Relaxed structures: Y2AuAlSe5

In Y2AuAlSe5, every Y atom was replaced by La, Dy, Lu or Bi. Each began in the structure of Y2AuAlSe5, and the atoms and the lattice relaxed within its symmetry.

Y2AuAlSe5 (P3m1), unstable to distortion according to a learned potential, relaxed in rev-vdW-DF2 (VASP):
{"group": "P3m1", "cell": {"a": 4.04, "c": 15.651}, "sites": [["Al", "1b", "1/3", "2/3", 0.9131], ["Au", "1c", "2/3", "1/3", 0.107], ["Se", "1a", 0, 0, 0.9913], ["Se", "1b", "1/3", "2/3", 0.1896], ["Se", "1b", "1/3", "2/3", 0.596], ["Se", "1c", "2/3", "1/3", 0.3997], ["Se", "1c", "2/3", "1/3", 0.8106], ["Y", "1a", 0, 0, 0.3067], ["Y", "1a", 0, 0, 0.6862]]}

Bi2AuAlSe5 (P3m1), held on the lattice of Y2AuAlSe5, relaxed in rev-vdW-DF2 (VASP):
{"group": "P3m1", "cell": {"a": 4.04, "c": 15.651}, "sites": [["Al", "1b", "1/3", "2/3", 0.91], ["Au", "1c", "2/3", "1/3", 0.1014], ["Bi", "1a", 0, 0, 0.3119], ["Bi", "1a", 0, 0, 0.6813], ["Se", "1a", 0, 0, 0.9925], ["Se", "1b", "1/3", "2/3", 0.1889], ["Se", "1b", "1/3", "2/3", 0.5778], ["Se", "1c", "2/3", "1/3", 0.4186], ["Se", "1c", "2/3", "1/3", 0.8175]]}
